Relaxed structures: WAu

Films of WAu with (110) faces were cut to different thicknesses. Each has the bulk's composition, and bare surfaces. The in-plane lattice was held at the bulk's, and all atoms relaxed.

The (110) surface of WAu (Pm-3m), 4.5 Å film, relaxed in r2SCAN (VASP):
4
Lattice="3.2135 0 0 0 4.5446 0 0 0 15.2614" pbc="T T F"
Au 0 2.272 6.123
W 1.607 0 6.931
W 1.607 2.272 8.33
Au 0 0 9.139

The (110) surface of WAu (Pm-3m), 4.5 Å film, relaxed in PBEsol (Quantum ESPRESSO):
4
Lattice="3.1919 0 0 0 4.5141 0 0 0 15.2614" pbc="T T F"
Au 0 2.257 6.135
W 1.596 0 6.93
W 1.596 2.257 8.331
Au 0 0 9.127

The (110) surface of WAu (Pm-3m), 9.0 Å film, relaxed in r2SCAN (VASP):
8
Lattice="3.2135 0 0 0 4.5446 0 0 0 19.7843" pbc="T T F"
Au 0 2.272 6.057
W 1.607 0 6.784
W 1.607 2.272 8.273
Au 0 0 9.102
Au 0 2.272 10.682
W 1.607 0 11.511
W 1.607 2.272 13
Au 0 0 13.727

The (110) surface of WAu (Pm-3m), 9.0 Å film, relaxed in PBEsol (Quantum ESPRESSO):
8
Lattice="3.1919 0 0 0 4.5141 0 0 0 19.7843" pbc="T T F"
Au 0 2.257 6.116
W 1.596 0 6.794
W 1.596 2.257 8.321
Au 0 0 9.1
Au 0 2.257 10.684
W 1.596 0 11.464
W 1.596 2.257 12.99
Au 0 0 13.668

The (110) surface of WAu (Pm-3m), 13.6 Å film, relaxed in r2SCAN (VASP):
12
Lattice="3.2135 0 0 0 4.5446 0 0 0 24.3072" pbc="T T F"
Au 0 2.272 5.982
W 1.607 0 6.674
W 1.607 2.272 8.185
Au 0 0 9.006
Au 0 2.272 10.598
W 1.607 0 11.386
W 1.607 2.272 12.921
Au 0 0 13.709
Au 0 2.272 15.301
W 1.607 0 16.122
W 1.607 2.272 17.633
Au 0 0 18.325

The (110) surface of WAu (Pm-3m), 13.6 Å film, relaxed in PBEsol (Quantum ESPRESSO):
12
Lattice="3.1919 0 0 0 4.5141 0 0 0 24.3072" pbc="T T F"
Au 0 2.257 6.054
W 1.596 0 6.714
W 1.596 2.257 8.248
Au 0 0 9.029
Au 0 2.257 10.627
W 1.596 0 11.374
W 1.596 2.257 12.934
Au 0 0 13.681
Au 0 2.257 15.278
W 1.596 0 16.059
W 1.596 2.257 17.593
Au 0 0 18.253

The (110) surface of WAu (Pm-3m), 18.1 Å film, relaxed in r2SCAN (VASP):
16
Lattice="3.2135 0 0 0 4.5446 0 0 0 28.8301" pbc="T T F"
Au 0 2.272 5.879
W 1.607 0 6.573
W 1.607 2.272 8.083
Au 0 0 8.907
Au 0 2.272 10.499
W 1.607 0 11.288
W 1.607 2.272 12.82
Au 0 0 13.615
Au 0 2.272 15.215
W 1.607 0 16.01
W 1.607 2.272 17.542
Au 0 0 18.331
Au 0 2.272 19.923
W 1.607 0 20.748
W 1.607 2.272 22.257
Au 0 0 22.952

The (110) surface of WAu (Pm-3m), 18.1 Å film, relaxed in PBEsol (Quantum ESPRESSO):
16
Lattice="3.1919 0 0 0 4.5141 0 0 0 28.8301" pbc="T T F"
Au 0 2.257 5.977
W 1.596 0 6.642
W 1.596 2.257 8.172
Au 0 0 8.958
Au 0 2.257 10.554
W 1.596 0 11.302
W 1.596 2.257 12.856
Au 0 0 13.611
Au 0 2.257 15.219
W 1.596 0 15.974
W 1.596 2.257 17.528
Au 0 0 18.276
Au 0 2.257 19.872
W 1.596 0 20.658
W 1.596 2.257 22.188
Au 0 0 22.853
